Relaxed structures: NaLa2TaO6

One point defect at a time was put into NaLa2TaO6: La vacancy (site 1 of 2); Na-on-La antisite (site 1 of 2); La vacancy (site 2 of 2). The perfect cell has 30 atoms. Its lattice was held, and the atoms relaxed.

A neutral La vacancy (site 1 of 2) in NaLa2TaO6 (R3), 30-atom cell, spin-polarized, relaxed in r2SCAN (doubtful: the cell, or its vacuum, may be too small for this result):
29
Lattice="-5.8505 0 0 2.9253 -5.0667 0 0 0 14.217" pbc="T T T"
O -2.311 -3.146 1.062
O -4.495 -1.492 1.062
O -1.97 -0.428 1.062
La 0 -3.378 1.371
Ta -2.925 -1.689 2.339
O -4.027 -2.962 3.316
O -1.272 -2.006 3.316
O -3.477 -0.098 3.316
La 0 0 3.759
Na 0 -3.378 4.663
O 1.363 -4.835 5.724
O -1.944 -3.829 5.724
O 0.581 -1.469 5.724
La -2.925 -1.689 5.976
Ta 0 0 7.03
O -3.481 -3.41 7.877
O -1.157 -1.309 7.877
O -4.138 -0.347 7.877
La 0 -3.378 8.085
Na -2.925 -1.689 9.38
O 0.431 -4.573 10.311
O -1.251 -3.153 10.311
O 0.82 -2.407 10.311
Ta 0 -3.378 11.984
O -0.989 -4.677 12.886
O 1.62 -3.585 12.886
O -0.63 -1.871 12.886
La -2.925 -1.689 13.363
Na 0 0 14.061

A neutral La vacancy (site 1 of 2) in NaLa2TaO6 (R3), 30-atom cell, spin-polarized, relaxed in PBEsol (doubtful: the cell, or its vacuum, may be too small for this result):
29
Lattice="-5.8264 0 0 2.9132 -5.0458 0 0 0 14.3229" pbc="T T T"
O -2.282 -3.125 1.075
O -4.478 -1.507 1.075
O -1.979 -0.414 1.075
La 0 -3.364 1.443
Ta -2.913 -1.682 2.361
O -4.015 -2.969 3.325
O -1.248 -1.993 3.325
O -3.477 -0.084 3.325
La 0 0 3.807
Na 0 -3.364 4.719
O 1.36 -4.848 5.741
O -1.966 -3.8 5.741
O 0.605 -1.444 5.741
La -2.913 -1.682 6.056
Ta 0 0 7.05
O -3.482 -3.392 7.909
O -1.148 -1.319 7.909
O -4.11 -0.335 7.909
La 0 -3.364 8.213
Na -2.913 -1.682 9.457
O 0.374 -4.558 10.389
O -1.221 -3.091 10.389
O 0.847 -2.443 10.389
Ta 0 -3.364 12.079
O -0.98 -4.684 12.962
O 1.633 -3.553 12.962
O -0.653 -1.855 12.962
La -2.913 -1.682 13.511
Na 0 0 14.171

A neutral Na-on-La antisite (site 1 of 2) in NaLa2TaO6 (R3), 30-atom cell, spin-polarized, relaxed in r2SCAN (doubtful: the cell, or its vacuum, may be too small for this result):
30
Lattice="-5.8505 0 0 2.9253 -5.0667 0 0 0 14.217" pbc="T T T"
O -4.402 -1.526 1.01
O -1.958 -0.444 1.011
O -2.316 -3.252 1.125
La 0.027 -3.358 1.381
Ta -2.893 -1.666 2.309
O -1.203 -1.958 3.265
O -3.457 -0.093 3.319
O -3.995 -2.902 3.362
La -2.913 -5.002 3.744
Na -0.01 -3.313 4.685
O 1.332 -4.795 5.713
O -1.976 -3.759 5.753
O 0.558 -1.398 5.796
La -2.97 -1.625 6
Ta 2.848 -4.976 7.036
O -3.562 -3.306 7.892
O -1.234 -1.203 7.932
O -4.278 -0.203 8.034
La -0.083 -3.266 8.213
Na -3.052 -1.568 9.461
O 0.645 -4.479 10.18
O 0.575 -2.227 10.418
Na -2.927 -4.97 10.715
O -1.667 -2.829 10.829
Ta 0.009 -3.535 11.879
O -0.999 -5.04 12.421
O 1.733 -3.836 12.659
O -0.478 -2.3 13.269
La -2.829 -1.903 13.286
Na 0.062 -0.137 14.075

A neutral Na-on-La antisite (site 1 of 2) in NaLa2TaO6 (R3), 30-atom cell, spin-polarized, relaxed in PBEsol (doubtful: the cell, or its vacuum, may be too small for this result):
30
Lattice="-5.8264 0 0 2.9132 -5.0458 0 0 0 14.3229" pbc="T T T"
O -4.416 -1.551 0.994
O -2.019 -0.436 0.993
O -2.315 -3.226 1.129
La -0.007 -3.347 1.425
Ta -2.915 -1.657 2.335
O -4.03 -2.908 3.339
O -1.213 -1.931 3.257
O -3.487 -0.064 3.301
La -2.926 -4.972 3.813
Na -0.032 -3.283 4.748
O 1.317 -4.8 5.737
O -2.027 -3.704 5.769
O 0.58 -1.335 5.783
La -2.971 -1.599 6.132
Ta 2.832 -4.943 7.065
O -3.57 -3.293 7.945
O -1.214 -1.214 7.961
O -4.235 -0.204 8.049
La -0.098 -3.262 8.435
Na -2.979 -1.558 9.547
O 0.742 -4.492 10.3
O 0.71 -2.209 10.546
O -1.442 -2.86 10.68
Na -2.888 -4.958 10.886
Ta 0.014 -3.545 11.97
O -3.921 -0.002 12.476
O 1.738 -3.806 12.773
O -0.538 -2.307 13.328
La -2.865 -1.889 13.461
Na 0.02 -0.139 14.212

A neutral La vacancy (site 2 of 2) in NaLa2TaO6 (R3), 30-atom cell, spin-polarized, relaxed in r2SCAN:
29
Lattice="-5.8505 0 0 2.9253 -5.0667 0 0 0 14.217" pbc="T T T"
O -2.213 -3.065 0.839
O -4.473 -1.618 0.839
O -2.089 -0.384 0.839
La 0 -3.378 1.51
Ta -2.925 -1.689 2.042
O -4.163 -2.62 3.312
O -1.5 -2.295 3.312
O -3.113 -0.151 3.312
Na 0 -3.378 4.762
La -2.925 -1.689 5.306
O 1.198 -4.842 6.123
O -1.867 -3.683 6.123
O 0.669 -1.608 6.123
Ta 0 0 6.933
O -3.517 -3.691 8.345
La 0 -3.378 8.342
O -0.896 -1.201 8.345
O -4.363 -0.175 8.345
Na -2.925 -1.689 9.301
O 0.548 -4.842 10.435
O -1.542 -3.12 10.435
O 0.994 -2.172 10.435
La 0 0 10.468
Ta 0 -3.378 11.754
O -1.115 -4.676 12.642
O 1.682 -3.694 12.642
O -0.567 -1.763 12.642
La -2.925 -1.689 13.004
Na 0 0 14.121

A neutral La vacancy (site 2 of 2) in NaLa2TaO6 (R3), 30-atom cell, spin-polarized, relaxed in PBEsol:
29
Lattice="-5.8264 0 0 2.9132 -5.0458 0 0 0 14.3229" pbc="T T T"
O -2.151 -3.016 0.837
O -4.45 -1.674 0.837
O -2.138 -0.355 0.837
La 0 -3.364 1.687
Ta -2.913 -1.682 2.105
O -4.16 -2.605 3.339
O -1.49 -2.3 3.339
O -3.089 -0.141 3.339
Na 0 -3.364 4.843
La -2.913 -1.682 5.284
O 1.178 -4.857 6.202
O -1.882 -3.638 6.202
O 0.704 -1.597 6.202
Ta 0 0 7.001
O -3.518 -3.698 8.435
La 0 -3.364 8.412
O -0.865 -1.197 8.435
O -4.357 -0.151 8.435
Na -2.913 -1.682 9.355
O 0.559 -4.786 10.451
O -1.511 -3.137 10.451
O 0.952 -2.168 10.451
La 0 0 10.523
Ta 0 -3.364 11.818
O -1.117 -4.689 12.653
O 1.706 -3.668 12.653
O -0.589 -1.734 12.653
La -2.913 -1.682 13.21
Na 0 0 14.229
